Relaxed structures: Ta2O5

In Ta2O5, a fraction x of the Ta atoms was replaced by V. Every composition used one cell of 14 atoms with 4 of these sites, and the atoms and the lattice relaxed.

Ta2O5 (C2/c), relaxed in r2SCAN (VASP):
{"group": "C2/c", "cell": {"a": 12.845, "b": 4.873, "c": 5.542, "beta": 103.81}, "sites": [["O", "4e", 0, 0.1026, 0.25], ["O", "8f", 0.1102, 0.4452, 0.9747], ["O", "8f", 0.205, 0.0709, 0.6275], ["Ta", "8f", 0.1403, 0.2462, 0.266]]}

Ta3VO10 (P1), relaxed in r2SCAN (VASP):
14
Lattice="6.2976 -2.3653 0.0336 6.3305 2.4517 0.0251 -1.3219 -0.0182 5.3239" pbc="T T T"
O 4.924 -0.283 0.206
O 2.402 0.357 0.672
Ta 4.213 1.231 1.233
O 5.97 1.963 1.344
Ta 7.766 1.308 1.383
O 9.509 0.417 2.05
O 7.051 -0.24 2.668
O 4.21 0.297 2.837
O 1.711 -0.263 3.396
Ta 3.587 -1.226 3.938
O 5.415 -1.845 4.017
V 7.065 -1.168 4.042
O 8.882 -0.306 4.672
O 6.439 0.234 5.221

Ta3VO10 (P1), relaxed in PBEsol (GPAW):
14
Lattice="6.2907 -2.3617 0.0369 6.3283 2.4607 0.0286 -1.318 -0.0194 5.3131" pbc="T T T"
O 4.927 -0.275 0.2
O 2.406 0.358 0.671
Ta 4.213 1.239 1.224
Ta 7.767 1.328 1.401
O 5.97 1.976 1.35
O 9.503 0.423 2.046
O 7.05 -0.226 2.681
O 4.21 0.294 2.822
O 1.72 -0.277 3.384
Ta 3.563 -1.225 3.923
O 5.408 -1.834 4.007
V 7.045 -1.157 4.045
O 8.882 -0.301 4.666
O 6.442 0.234 5.23

TaVO5 (P-1), relaxed in r2SCAN (VASP):
{"group": "P-1", "cell": {"a": 4.768, "b": 5.41, "c": 6.557, "alpha": 102.22, "beta": 109.3, "gamma": 91.56}, "sites": [["O", "2i", 0.1162, 0.7492, 0.018], ["O", "2i", 0.141, 0.6321, 0.4111], ["O", "2i", 0.2839, 0.1283, 0.4081], ["O", "2i", 0.3398, 0.0325, 0.7837], ["O", "2i", 0.4521, 0.5089, 0.7794], ["Ta", "2i", 0.08, 0.7394, 0.7132], ["V", "2i", 0.4023, 0.7608, 0.2749]]}

TaVO5 (P-1), relaxed in PBEsol (GPAW):
{"group": "P-1", "cell": {"a": 4.776, "b": 5.401, "c": 6.553, "alpha": 102.18, "beta": 109.28, "gamma": 91.51}, "sites": [["O", "2i", 0.1167, 0.7483, 0.0175], ["O", "2i", 0.1409, 0.6324, 0.4116], ["O", "2i", 0.2847, 0.1284, 0.4081], ["O", "2i", 0.3403, 0.0299, 0.7837], ["O", "2i", 0.4485, 0.5063, 0.778], ["Ta", "2i", 0.0776, 0.7372, 0.7118], ["V", "2i", 0.4037, 0.7618, 0.2743]]}

TaV3O10 (P1), relaxed in r2SCAN (VASP):
14
Lattice="6.0904 -2.3006 0.0331 6.1348 2.4171 0.0106 -1.2854 -0.0369 5.2123" pbc="T T T"
O 4.76 -0.228 0.09
O 2.389 0.401 0.645
V 4.058 1.227 1.337
O 5.731 1.877 1.308
Ta 7.537 1.324 1.403
O 9.291 0.375 1.966
O 6.833 -0.281 2.553
O 4.115 0.302 2.672
O 1.716 -0.34 3.323
O 5.153 -1.8 3.922
V 3.328 -1.217 3.97
V 6.719 -1.135 3.993
O 8.709 -0.207 4.557
O 6.238 0.26 5.053

TaV3O10 (P1), relaxed in PBEsol (GPAW):
14
Lattice="6.0897 -2.306 0.0358 6.1324 2.4183 0.0146 -1.2822 -0.0351 5.2117" pbc="T T T"
O 4.751 -0.228 0.079
O 2.393 0.401 0.646
V 4.055 1.229 1.343
O 5.732 1.871 1.309
Ta 7.543 1.325 1.41
O 9.288 0.373 1.972
O 6.837 -0.271 2.57
O 4.111 0.298 2.663
O 1.716 -0.341 3.322
O 5.156 -1.796 3.922
V 3.323 -1.222 3.972
V 6.72 -1.143 3.994
O 8.71 -0.207 4.562
O 6.244 0.25 5.07

V2O5 (C2/c), relaxed in r2SCAN (VASP):
{"group": "C2/c", "cell": {"a": 11.879, "b": 4.649, "c": 5.318, "beta": 103.84}, "sites": [["O", "4e", 0, 0.1131, 0.25], ["O", "8f", 0.1094, 0.4392, 0.9809], ["O", "8f", 0.2039, 0.0691, 0.632], ["V", "8f", 0.1413, 0.2391, 0.2427]]}

V2O5 (C2/c), relaxed in PBEsol (GPAW):
{"group": "C2/c", "cell": {"a": 11.882, "b": 4.653, "c": 5.317, "beta": 103.79}, "sites": [["O", "4e", 0, 0.1142, 0.25], ["O", "8f", 0.1101, 0.4406, 0.9835], ["O", "8f", 0.2039, 0.0691, 0.6313], ["V", "8f", 0.1415, 0.2381, 0.2421]]}
